Relaxed structures: YCoSi

In YCoSi, every Y atom was replaced by La, Gd, Er or Lu. Each began in the structure of YCoSi, and the atoms and the lattice relaxed within its symmetry.

YCoSi (P4/nmm), spin-polarized, relaxed in PBEsol (our DFT code):
{"group": "P4/nmm", "origin": 2, "cell": {"a": 3.899, "c": 6.651}, "sites": [["Co", "2a", 0.25, 0.75, 0], ["Si", "2c", 0.25, 0.25, 0.1869], ["Y", "2c", 0.25, 0.25, 0.6798]]}

YCoSi (P4/nmm), spin-polarized, relaxed in SOGGA (VASP):
{"group": "P4/nmm", "origin": 2, "cell": {"a": 3.892, "c": 6.619}, "sites": [["Co", "2a", 0.25, 0.75, 0], ["Si", "2c", 0.25, 0.25, 0.1873], ["Y", "2c", 0.25, 0.25, 0.6793]]}

YCoSi (P4/nmm), spin-polarized, relaxed in HSE06 (our DFT code) (doubtful):
{"group": "P4/nmm", "origin": 2, "cell": {"a": 4.196, "c": 6.269}, "sites": [["Co", "2a", 0.25, 0.75, 0], ["Si", "2c", 0.25, 0.25, 0.1976], ["Y", "2c", 0.25, 0.25, 0.6891]]}

YCoSi (P4/nmm), spin-polarized, relaxed in HISS (our DFT code) (doubtful):
{"group": "P4/nmm", "origin": 2, "cell": {"a": 4.199, "c": 6.322}, "sites": [["Co", "2a", 0.25, 0.75, 0], ["Si", "2c", 0.25, 0.25, 0.2037], ["Y", "2c", 0.25, 0.25, 0.6903]]}

LaCoSi (P4/nmm), spin-polarized, relaxed in SOGGA (VASP):
{"group": "P4/nmm", "origin": 2, "cell": {"a": 3.982, "c": 7.123}, "sites": [["Co", "2a", 0.25, 0.75, 0], ["La", "2c", 0.25, 0.25, 0.6845], ["Si", "2c", 0.25, 0.25, 0.1617]]}

GdCoSi (P4/nmm), spin-polarized, relaxed in PBEsol (our DFT code):
{"group": "P4/nmm", "origin": 2, "cell": {"a": 3.901, "c": 6.729}, "sites": [["Co", "2a", 0.25, 0.75, 0], ["Gd", "2c", 0.25, 0.25, 0.6774], ["Si", "2c", 0.25, 0.25, 0.1836]]}

GdCoSi (P4/nmm), spin-polarized, relaxed in SOGGA (VASP):
{"group": "P4/nmm", "origin": 2, "cell": {"a": 3.892, "c": 6.701}, "sites": [["Co", "2a", 0.25, 0.75, 0], ["Gd", "2c", 0.25, 0.25, 0.6768], ["Si", "2c", 0.25, 0.25, 0.1841]]}

GdCoSi (P4/nmm), spin-polarized, relaxed in r2SCAN (our DFT code):
{"group": "P4/nmm", "origin": 2, "cell": {"a": 3.889, "c": 7.02}, "sites": [["Co", "2a", 0.25, 0.75, 0], ["Gd", "2c", 0.25, 0.25, 0.6748], ["Si", "2c", 0.25, 0.25, 0.1744]]}

LuCoSi (P4/nmm), relaxed in SOGGA (VASP):
{"group": "P4/nmm", "origin": 2, "cell": {"a": 3.825, "c": 6.467}, "sites": [["Co", "2a", 0.25, 0.75, 0], ["Lu", "2c", 0.25, 0.25, 0.6747], ["Si", "2c", 0.25, 0.25, 0.1984]]}

LuCoSi (P4/nmm), relaxed in HISS (our DFT code):
{"group": "P4/nmm", "origin": 2, "cell": {"a": 3.851, "c": 6.583}, "sites": [["Co", "2a", 0.25, 0.75, 0], ["Lu", "2c", 0.25, 0.25, 0.6867], ["Si", "2c", 0.25, 0.25, 0.1909]]}

LaCoSi (P4/nmm), held on the lattice of YCoSi, relaxed in PBEsol (our DFT code):
{"group": "P4/nmm", "origin": 2, "cell": {"a": 3.899, "c": 6.651}, "sites": [["Co", "2a", 0.25, 0.75, 0], ["La", "2c", 0.25, 0.25, 0.6631], ["Si", "2c", 0.25, 0.25, 0.1734]]}

LaCoSi (P4/nmm), held on the lattice of YCoSi, relaxed in SOGGA (VASP):
{"group": "P4/nmm", "origin": 2, "cell": {"a": 3.892, "c": 6.618}, "sites": [["Co", "2a", 0.25, 0.75, 0], ["La", "2c", 0.25, 0.25, 0.663], ["Si", "2c", 0.25, 0.25, 0.1742]]}

LaCoSi (P4/nmm), held on the lattice of YCoSi, relaxed in r2SCAN (our DFT code):
{"group": "P4/nmm", "origin": 2, "cell": {"a": 3.899, "c": 6.843}, "sites": [["Co", "2a", 0.25, 0.75, 0], ["La", "2c", 0.25, 0.25, 0.6677], ["Si", "2c", 0.25, 0.25, 0.1698]]}
